Relaxed structures: Ag3Au2InSn2

The amount of Pd in Ag3Au2InSn2 was varied, by putting it in place of one Ag atom (12-fold site) in cells of 32 and 16 atoms. In each cell the atoms and the lattice relaxed.

Ag3Au2InSn2 (Pm), relaxed in PBEsol (VASP):
{"group": "Pm", "cell": {"a": 5.615, "b": 4.192, "c": 6.896, "beta": 99.52}, "sites": [["Ag", "1a", 0.1, 0, 0.8733], ["Ag", "1a", 0.6079, 0, 0.9007], ["Ag", "1b", 0.8926, 0.5, 0.1237], ["Au", "1a", 0.2057, 0, 0.3106], ["Au", "1b", 0.7945, 0.5, 0.6912], ["In", "1b", 0.3898, 0.5, 0.0887], ["Sn", "1a", 0.7331, 0, 0.418], ["Sn", "1b", 0.2765, 0.5, 0.5937]]}

Ag3Au2InSn2 (Pm), relaxed in LAK (VASP):
{"group": "Pm", "cell": {"a": 5.867, "b": 4.357, "c": 7.285, "beta": 100.31}, "sites": [["Ag", "1a", 0.0945, 0, 0.8848], ["Ag", "1a", 0.597, 0, 0.8884], ["Ag", "1b", 0.894, 0.5, 0.11], ["Au", "1a", 0.2085, 0, 0.3242], ["Au", "1b", 0.7941, 0.5, 0.6786], ["In", "1b", 0.3954, 0.5, 0.1005], ["Sn", "1a", 0.7419, 0, 0.4199], ["Sn", "1b", 0.2746, 0.5, 0.5936]]}

Pd substituting for Ag (12-fold site) in Ag3Au2InSn2 (Pm), 8.33% Pd, relaxed in PBEsol (VASP):
32
Lattice="0 -8.363 0 5.9162 -4.1815 -5.6449 7.6611 0 5.4994" pbc="T T T"
Ag 5.558 -8.363 -3.508
Ag 5.801 -4.181 -3.549
In 6.97 -10.366 -2.188
In 6.97 -6.36 -2.188
Sn 10.527 -10.49 -1.654
Sn 10.527 -6.236 -1.654
Sn 3.821 -6.447 -1.575
Sn 3.821 -1.916 -1.575
Au 8.603 -4.181 -1.289
Au 1.798 -8.363 -1.162
Au 8.719 -8.363 -1.19
Au 2.124 -4.182 -1.175
Pd 5.735 -8.363 -0.672
Ag 12.562 -8.363 -0.707
Ag 5.689 -4.181 -0.665
Ag 12.553 -4.181 -0.74
Ag 7.756 -10.483 0.532
Ag 7.756 -6.243 0.532
Ag 1.014 -6.193 0.6
Ag 1.014 -2.17 0.6
Au 11.683 -10.502 1.039
Au 11.683 -6.224 1.039
Au 4.888 -6.307 1.123
Au 4.888 -2.056 1.123
Sn 3.061 -8.363 1.445
Sn 9.889 -8.363 1.395
Sn 9.844 -4.181 1.388
Sn 3.117 -4.181 1.523
Ag 6.602 -8.363 2.043
Ag 6.434 -4.181 2.083
In 7.914 -6.196 3.35
In 7.914 -2.167 3.35

Pd substituting for Ag (12-fold site) in Ag3Au2InSn2 (Pm), 16.7% Pd, relaxed in PBEsol (VASP) (doubtful):
16
Lattice="0.9098 4.2012 5.5555 -0.9098 4.2012 -5.5555 -6.7238 -4.2012 0.0143" pbc="T T T"
Au -2.75 2.048 -4.377
Ag -1.187 4.201 -3.509
In -6.556 -1.985 -2.069
In -6.556 1.985 -2.069
Sn -2.99 2.283 -1.513
Au -5.03 4.201 -1.166
Au -4.703 0 -1.114
Ag -1.169 0 -0.623
Pd -1.08 4.201 -0.618
Ag -5.674 -2.084 0.636
Ag -5.674 2.084 0.636
Au -1.84 2.153 1.179
Sn -3.61 0 1.509
Sn -3.681 4.201 1.511
Ag -0.121 4.201 2.099
Sn -2.08 1.918 4.043

Pd substituting for Ag (12-fold site) in Ag3Au2InSn2 (Pm), 16.7% Pd, relaxed in LAK (VASP):
16
Lattice="0.9575 4.3265 5.8485 -0.9575 4.3265 -5.8485 -7.0805 -4.3265 0.0157" pbc="T T T"
Au -3.015 2.097 -4.618
Ag -1.394 4.327 -3.609
In -6.825 -2.008 -2.209
In -6.825 2.008 -2.209
Sn -3.086 2.381 -1.554
Au -5.173 4.327 -1.273
Au -4.845 0 -1.169
Pd -1.056 4.327 -0.656
Ag -1.031 0 -0.618
Ag -6.117 -2.163 0.654
Ag -6.117 2.163 0.654
Au -2.057 2.229 1.23
Sn -3.79 0 1.536
Sn -3.932 4.327 1.578
Ag -0.211 4.327 2.244
Sn -2.129 1.945 4.294
